Relaxed structures: Te2Se

One point defect at a time was put into Te2Se: Se vacancy; Se-on-Te antisite (3-fold site); Te vacancy (6-fold site). The perfect cell has 48 atoms. Its lattice was held, and the atoms relaxed.

Te2Se (R3m), relaxed in rVV10:
{"group": "R3m", "cell": {"a": 4.164, "c": 19.15}, "sites": [["Se", "3a", 0, 0, 0.4859], ["Te", "3a", 0, 0, 0.004], ["Te", "3a", 0, 0, 0.2379]]}

A neutral Se vacancy in Te2Se (R3m), 48-atom cell, relaxed in r2SCAN+D3(BJ):
47
Lattice="8.1298 4.6937 6.4702 8.1298 -4.6937 -6.4702 0 9.3875 -6.4702" pbc="T T T"
Te 6.17 5.808 -11.188
Te 10.093 5.808 -11.188
Te 8.131 2.073 -10.965
Se 6.11 3.503 -9.528
Se 10.153 3.503 -9.528
Se 8.131 7.033 -9.546
Se 4.014 7.079 -9.494
Se 12.249 7.079 -9.494
Te 8.131 2.336 -6.518
Te 6.1 5.876 -6.492
Te 10.163 5.876 -6.492
Te 8.131 7.112 -4.654
Te 4.073 -0.041 -4.579
Te 8.131 -0.023 -4.626
Te 12.19 -0.041 -4.579
Te 2.092 3.5 -4.646
Te 6.135 3.535 -4.623
Te 10.127 3.535 -4.623
Te 14.171 3.5 -4.646
Te 4.028 7.059 -4.637
Te 12.235 7.059 -4.637
Te 6.084 10.583 -4.596
Te 10.179 10.583 -4.596
Se 2.045 1.207 -3.03
Se 6.108 1.15 -3.018
Se 10.155 1.15 -3.018
Se 14.218 1.207 -3.03
Se 8.131 4.628 -3.034
Se 4.064 4.674 -3.043
Se 12.199 4.674 -3.043
Se 6.104 8.24 -3.031
Se 10.159 8.24 -3.031
Se 8.131 11.729 -3.023
Te 4.05 -0.015 -0.042
Te 8.131 -0.003 -0.024
Te 12.212 -0.015 -0.042
Te 6.106 3.524 -0.017
Te 10.157 3.524 -0.017
Te 2.06 3.58 -0.045
Te 14.203 3.58 -0.045
Te 4.084 7.031 -0.006
Te 8.131 7.036 -0.038
Te 12.179 7.031 -0.006
Te 6.142 10.549 0.006
Te 10.121 10.549 0.006
Te 8.131 4.715 1.825
Te 8.131 4.895 6.32

A neutral Se vacancy in Te2Se (R3m), 48-atom cell, relaxed in rVV10:
47
Lattice="8.3271 4.8077 6.3832 8.3271 -4.8077 -6.3832 0 9.6153 -6.3832" pbc="T T T"
Te 6.309 5.957 -11.008
Te 10.349 5.957 -11.008
Te 8.329 2.165 -10.809
Se 6.273 3.579 -9.326
Se 10.385 3.579 -9.326
Se 4.136 7.242 -9.306
Se 8.329 7.202 -9.343
Se 12.522 7.242 -9.306
Te 8.329 2.368 -6.501
Te 6.247 6.017 -6.467
Te 10.411 6.017 -6.467
Te 8.329 -0.02 -4.569
Te 2.116 3.613 -4.592
Te 6.269 3.607 -4.563
Te 10.388 3.607 -4.563
Te 14.542 3.613 -4.592
Te 4.146 7.22 -4.581
Te 12.511 7.22 -4.581
Te 8.329 7.259 -4.581
Te 4.166 -0.026 -4.527
Te 12.492 -0.026 -4.527
Te 6.231 10.836 -4.534
Te 10.426 10.836 -4.534
Se 2.087 1.232 -2.933
Se 6.251 1.198 -2.922
Se 10.407 1.198 -2.922
Se 14.57 1.232 -2.933
Se 4.155 4.79 -2.941
Se 8.329 4.759 -2.939
Se 12.503 4.79 -2.941
Se 6.247 8.422 -2.927
Se 10.41 8.422 -2.927
Se 8.329 12.03 -2.91
Te 4.155 -0.009 -0.088
Te 8.329 0.006 -0.071
Te 12.503 -0.009 -0.088
Te 6.25 3.605 -0.074
Te 10.408 3.605 -0.074
Te 2.083 3.657 -0.115
Te 14.574 3.657 -0.115
Te 4.182 7.2 -0.079
Te 8.329 7.215 -0.101
Te 12.476 7.2 -0.079
Te 6.283 10.814 -0.064
Te 10.375 10.814 -0.064
Te 8.329 4.828 1.806
Te 8.329 4.962 6.202

A neutral Se-on-Te antisite (3-fold site) in Te2Se (R3m), 48-atom cell, relaxed in r2SCAN+D3(BJ):
{"group": "R3m", "cell": {"a": 16.26, "c": 19.411}, "sites": [["Se", "3a", 0, 0, 0.261], ["Se", "3a", 0, 0, 0.761], ["Se", "9b", 0.0833, 0.1667, 0.9281], ["Se", "9b", 0.1665, 0.0833, 0.594], ["Se", "9b", 0.1688, 0.3376, 0.593], ["Se", "18c", 0.0003, 0.2501, 0.2607], ["Te", "3a", 0, 0, 0.5126], ["Te", "9b", 0.0834, 0.1668, 0.1791], ["Te", "9b", 0.0835, 0.1669, 0.4157], ["Te", "9b", 0.1641, 0.082, 0.8454], ["Te", "9b", 0.1666, 0.0833, 0.0824], ["Te", "9b", 0.1668, 0.3336, 0.8447], ["Te", "9b", 0.1668, 0.3336, 0.0825], ["Te", "18c", 0.0003, 0.2506, 0.5115], ["Te", "18c", 0.0007, 0.2497, 0.7487]]}

A neutral Se-on-Te antisite (3-fold site) in Te2Se (R3m), 48-atom cell, relaxed in rVV10:
{"group": "R3m", "cell": {"a": 16.654, "c": 19.15}, "sites": [["Se", "3a", 0, 0, 0.2643], ["Se", "3a", 0, 0, 0.7573], ["Se", "9b", 0.0834, 0.1667, 0.9311], ["Se", "9b", 0.1669, 0.0834, 0.5977], ["Se", "9b", 0.1689, 0.3379, 0.5959], ["Se", "18c", 0.0835, 0.4168, 0.9306], ["Te", "3a", 0, 0, 0.5137], ["Te", "9b", 0.0832, 0.1665, 0.413], ["Te", "9b", "1/12", 0.1667, 0.179], ["Te", "9b", 0.1641, 0.082, 0.8448], ["Te", "9b", 0.1666, 0.0833, 0.0792], ["Te", "9b", 0.1667, 0.3334, 0.8448], ["Te", "9b", 0.1668, 0.3335, 0.0794], ["Te", "18c", 0.0002, 0.2505, 0.5116], ["Te", "18c", 0.0005, 0.2497, 0.7454]]}

A neutral Te vacancy (6-fold site) in Te2Se (R3m), 48-atom cell, relaxed in r2SCAN+D3(BJ):
47
Lattice="8.1298 4.6937 6.4702 8.1298 -4.6937 -6.4702 0 9.3875 -6.4702" pbc="T T T"
Te 10.058 5.813 -11.201
Te 6.094 5.815 -11.125
Te 8.082 2.209 -11.048
Se 8.084 6.966 -9.55
Se 6.047 3.446 -9.508
Se 10.201 3.553 -9.522
Se 3.963 6.985 -9.506
Se 8.287 0.095 -9.439
Te 6.061 5.841 -6.551
Te 8.082 2.304 -6.541
Te 10.137 5.87 -6.549
Te 13.896 3.331 -4.856
Te 4.015 0.026 -4.654
Te 8.107 -0.011 -4.709
Te 5.995 3.46 -4.731
Te 12.158 7.014 -4.65
Te 8.113 7.08 -4.717
Te 6.12 10.531 -4.715
Te 12.194 -0.028 -4.608
Te 10.134 3.534 -4.604
Te 1.887 3.552 -4.578
Te 4.03 7.023 -4.646
Te 10.209 10.591 -4.606
Se 12.137 -2.109 -3.115
Se 14.144 1.105 -3.06
Se 6.008 1.175 -3.08
Se 8.301 4.529 -3.115
Se 4.11 4.714 -3.052
Se 12.091 4.66 -3.059
Se 6.11 8.226 -3.081
Se 10.123 8.2 -3.065
Se 8.094 11.711 -3.064
Se 10.08 1.13 -3.032
Se 1.941 1.168 -3.037
Te 4.021 -0.016 -0.081
Te 8.073 -0.03 -0.075
Te 1.969 3.505 -0.071
Te 6.085 3.501 -0.08
Te 12.13 7.007 -0.053
Te 12.171 -0.031 -0.047
Te 10.122 3.521 -0.048
Te 14.147 3.476 -0.038
Te 8.007 7.037 -0.029
Te 6.03 10.459 -0.029
Te 10.119 10.537 -0.021
Te 8.087 4.679 1.82
Te 8.067 4.659 6.416

A neutral Te vacancy (6-fold site) in Te2Se (R3m), 48-atom cell, relaxed in rVV10:
47
Lattice="8.3271 4.8077 6.3832 8.3271 -4.8077 -6.3832 0 9.6153 -6.3832" pbc="T T T"
Te 6.232 5.964 -10.981
Te 10.311 5.968 -11.045
Te 8.271 2.268 -10.913
Se 8.285 7.163 -9.363
Se 8.424 0.058 -9.286
Se 6.187 3.551 -9.332
Se 10.419 3.625 -9.314
Se 4.084 7.169 -9.324
Te 8.293 2.375 -6.513
Te 6.199 5.992 -6.502
Te 10.386 5.998 -6.532
Te 14.221 3.405 -4.815
Te 6.157 3.546 -4.661
Te 4.116 0.014 -4.598
Te 8.302 -0.012 -4.635
Te 12.492 -0.022 -4.556
Te 10.386 3.625 -4.559
Te 8.308 7.242 -4.646
Te 12.453 7.181 -4.59
Te 6.259 10.791 -4.648
Te 1.933 3.628 -4.53
Te 4.12 7.189 -4.542
Te 10.441 10.839 -4.547
Se 12.449 -2.184 -3.011
Se 14.504 1.145 -2.962
Se 6.179 1.192 -2.981
Se 8.494 4.663 -3.01
Se 12.404 4.78 -2.963
Se 6.256 8.423 -2.961
Se 10.374 8.389 -2.959
Se 8.285 12.006 -2.96
Se 2.002 1.184 -2.949
Se 10.33 1.159 -2.938
Se 4.185 4.811 -2.93
Te 4.123 -0.03 -0.119
Te 8.284 -0.022 -0.132
Te 12.46 -0.024 -0.104
Te 2.038 3.596 -0.129
Te 6.22 3.598 -0.148
Te 10.37 3.595 -0.105
Te 14.502 3.568 -0.117
Te 8.182 7.196 -0.111
Te 12.435 7.189 -0.112
Te 6.159 10.703 -0.11
Te 10.373 10.8 -0.071
Te 8.28 4.794 1.793
Te 8.278 4.774 6.271
